Cd2Si2Bi3Sb (C2)

This crystal was modelled from Be2Si2P3As (C2) by replacing As by Sb, then replacing P by Bi, then replacing Be by Cd.

The geometry is from PBEsol (our DFT code, 420 eV cutoff) under symmetry constraints. Values from the hybrid r2SCAN50+SOC (our DFT code), the machine-learned potential SevenNet-l3i5 and r2SCAN (our DFT code) follow a separate relaxation.

Computing times, on virtual CPUs of a shared AMD EPYC server
Method | k-points | One run
PBEsol (our DFT code) | 5×5×5 | 91 s on 1 CPU
r2SCAN (our DFT code) | 5×5×5 | 80 s on 1 CPU
TM (VASP) | 5×5×5 | not given
r2SCAN50+SOC (our DFT code) | 3×3×3 | 6.3 min on 16 CPUs
HSE06 (VASP) | 3×3×3 | not given
SevenNet-l3i5 | n/a | under 1 s on 1 CPU
One run is the wall time to compute the 8-atom cell from scratch, at fixed geometry with those k-points, plus any analysis of its bands, orbitals and charges, which differs between methods. Semilocal runs correct the energies, forces and stresses of r2SCAN50+SOC (our DFT code) and HSE06 (VASP) for a coarse k-mesh, and a single run's time leaves them out.

r2SCAN50 is a global hybrid on r2SCAN. A review of the runs doubts the volume per atom and formation energy from TM (VASP), as this method may have relaxed the cell to another structure than the given one.

Formation energy (eV/atom): PBEsol gives 0.211, SevenNet-l3i5 gives 0.199, r2SCAN gives 0.154
Volume per atom (Å³): PBEsol gives 32.08, r2SCAN50+SOC gives 31.34, SevenNet-l3i5 gives 34.47, r2SCAN gives 32.74
Bulk modulus (GPa): PBEsol gives 40, SevenNet-l3i5 gives 34, r2SCAN gives 43
Shear modulus (GPa): PBEsol gives 18, SevenNet-l3i5 gives 7, r2SCAN gives 20
Debye temperature from elasticity (K): PBEsol gives 171, SevenNet-l3i5 gives 108, r2SCAN gives 180
Highest TO phonon at Γ (cm⁻¹): PBEsol gives 304, SevenNet-l3i5 gives 280, r2SCAN gives 307

It has no band gap in PBEsol.

At 0 K, PBEsol finds no imaginary vibration at the zone centre. In PBEsol it is unstable against its elements.

The crystal is monoclinic (C2). Its primitive cell in extended XYZ format, in Å:
8
Lattice="6.9525 -3.2466 -0.1488 6.9525 3.2466 -0.1488 -2.8975 0 5.7476" pbc="T T T"
Cd -0.94 -0.06 5.122
Cd 11.947 -0.06 0.328
Si 7.593 -0.037 1.984
Si 3.415 -0.037 3.466
Bi 5.504 -1.568 2.725
Bi 9.702 -1.581 1.354
Bi 1.306 -1.581 4.096
Sb 6.952 1.306 -0.149